Relaxed structures: LiInTe2

One point defect at a time was put into LiInTe2: In vacancy; Te-on-In antisite; H interstitial. The perfect cell has 32 atoms. Its lattice was held, and the atoms relaxed.

A neutral In vacancy in LiInTe2 (I-42d), 32-atom cell, relaxed in PBEsol:
31
Lattice="6.415 -6.415 0 6.415 6.415 0 0 6.415 12.5999" pbc="T T T"
Te 8.046 -1.726 1.538
Te 11.917 0.834 1.482
Te 4.763 1.642 1.531
Te 7.518 5.365 1.718
Li 9.699 -0.073 3.039
In 6.548 -3.499 3.144
Li 3.294 0.003 3.139
In 6.294 3.267 3.222
Te 4.879 -1.719 4.567
Te 8.066 1.585 4.605
Te 1.776 1.445 4.859
Te 4.723 4.877 4.86
Li 6.481 -0.097 6.203
In 9.641 3.212 6.28
Li 6.532 6.291 6.335
In 3.252 3.16 6.494
Te 4.98 8.018 7.76
Te 5.003 1.531 7.925
Te 1.573 4.792 7.994
Te 8.055 4.756 7.994
In 3.31 6.548 9.412
Li 6.454 9.47 9.544
Li 6.449 3.161 9.648
In 9.789 6.351 9.575
Te 7.913 1.349 11.095
Te 4.651 4.733 11.119
Te 11.457 4.809 11.16
Te 8.195 8.04 11.206
Li 1.604 4.919 11.571
Li 9.613 3.174 12.457
In 6.402 6.372 12.572

A neutral Te-on-In antisite in LiInTe2 (I-42d), 32-atom cell, spin-polarized, relaxed in PBEsol:
{"group": "I-4", "cell": {"a": 9.072, "c": 25.2}, "sites": [["In", "2b", 0, 0, 0.5], ["In", "2c", 0, 0.5, 0.25], ["In", "2d", 0, 0.5, 0.75], ["In", "8g", 0.2325, 0.7506, 0.3741], ["Li", "4e", 0, 0, 0.2457], ["Li", "4f", 0, 0.5, 0.5143], ["Li", "8g", 0.2384, 0.7523, 0.125], ["Te", "2a", 0, 0, 0], ["Te", "8g", 0.0013, 0.2931, 0.0609], ["Te", "8g", 0.0051, 0.7524, 0.8148], ["Te", "8g", 0.009, 0.7549, 0.5662], ["Te", "8g", 0.0156, 0.2412, 0.3091]]}

A neutral H interstitial in LiInTe2 (I-42d), 32-atom cell, relaxed in PBEsol:
33
Lattice="6.415 -6.415 0 6.415 6.415 0 0 6.415 12.5999" pbc="T T T"
In 6.306 0.002 0.026
Li 3.204 3.145 0.091
In 6.44 6.346 0.051
Te 8.027 -1.59 1.546
Te 11.144 1.633 1.484
Te 8.147 4.817 1.642
Te 4.671 1.53 1.698
Li 9.596 0.052 3.047
In 6.321 -3.151 3.118
In 6.406 3.208 3.113
Li 3.15 -0.016 3.312
Te 4.885 5.026 4.599
Te 1.506 1.617 4.704
Te 8.037 1.567 4.685
Te 4.836 -1.476 4.843
In 3.107 3.455 6.08
In 9.61 3.213 6.309
Li 6.465 6.41 6.336
Li 6.485 0.175 6.376
Te 4.413 1.519 7.805
Te 4.847 7.979 7.84
Te 7.936 4.753 7.897
Te 1.503 4.894 7.876
H 4.522 2.746 9.003
Li 6.425 9.581 9.31
Li 6.514 3.096 9.419
In 3.22 6.406 9.462
In 9.515 6.188 9.82
Te 4.808 4.672 10.971
Te 8.034 1.614 11.071
Te 7.832 8.137 11.073
Te 11.403 4.497 11.154
Li 9.539 9.628 12.553
